Relaxed structures: PbSnAs2

In PbSnAs2, every Sn atom was replaced by Si or Ge. Each began in the structure of PbSnAs2, and the atoms and the lattice relaxed within its symmetry.

PbGeAs2 (R3m), held on the lattice of PbSnAs2, relaxed in PBE+D3(BJ) (GPAW):
{"group": "R3m", "cell": {"a": 4.168, "c": 26.794}, "sites": [["As", "3a", 0, 0, 0.1044], ["As", "3a", 0, 0, 0.6417], ["Ge", "3a", 0, 0, 0.0135], ["Pb", "3a", 0, 0, 0.4904]]}
